Computed properties of Ag2ZnGeS4 (Pmn21)

The starting structure is a calculated one from the Alexandria database (agm004785379).

Method
Structure relaxed by HSE06 in a DFT program. Also run on that structure: r2SCAN+SOC. Relaxed separately: r2SCAN and the machine-learned potential PET-OMAD-S.

Computing times, on virtual CPUs of a shared AMD EPYC server
Method | k-points | One run
HSE06 | 4×4×4 | 67 s on 6 CPUs
r2SCAN | 4×4×4 | 1.9 min on 1 CPU
r2SCAN+SOC | 4×4×4 | 84 s on 4 CPUs
HSE03 | 3×3×3 | 77 s on 2 CPUs
PET-OMAD-S | n/a | under 1 s on 1 CPU
One run is the wall time to compute the 16-atom cell from scratch, at fixed geometry with those k-points, plus any analysis of its bands, orbitals and charges, which differs between methods. Semilocal runs correct the energies, forces and stresses of HSE03 for a coarse k-mesh, and a single run's time leaves them out.

The formation energy's elemental references include the S8 molecule.

Properties
Property | HSE06 | r2SCAN | r2SCAN+SOC | PET-OMAD-S
Band gap (eV) | 1.90 | 1.20 | 1.19 | n/a
Formation energy (eV/atom) | −0.488 | −0.491 | n/a | −0.387
Volume per atom (Å³) | 21.80 | 21.46 | n/a | 20.85
Bulk modulus (GPa) | n/a | n/a | n/a | 66
Harmonic-mean electron mass (m_e) | n/a | 0.188 | 0.187 | n/a
Harmonic-mean hole mass (m_e) | n/a | 0.58 | 0.59 | n/a

In HSE06 the gap is direct. PBEsol in a DFT program disagrees on the harmonic-mean hole mass, giving 0.36 m_e.

Stability
At 0 K, PBEsol in a DFT program finds no imaginary vibration at the zone centre.

Structure
data_Ag2ZnGeS4
_symmetry_space_group_name_H-M 'Pmn21'
_symmetry_Int_Tables_number 31
_cell_length_a 7.514
_cell_length_b 7.117
_cell_length_c 6.522
_cell_angle_alpha 90
_cell_angle_beta 90
_cell_angle_gamma 90
loop_
_atom_site_label
_atom_site_fract_x
_atom_site_fract_y
_atom_site_fract_z
S1 0 0.6224 0.1564
S2 0 0.3478 0.6743
S3 0.2427 0.1796 0.1129
Zn1 0 0.642 0.5198
Ge1 0 0.3397 0.0153
Ag1 0.2562 0.1658 0.5012

Zn has 4 S at 2.32 to 2.39 Å; Ag has 4 S at 2.54 to 2.58 Å; Ge has 4 S at 2.21 to 2.24 Å.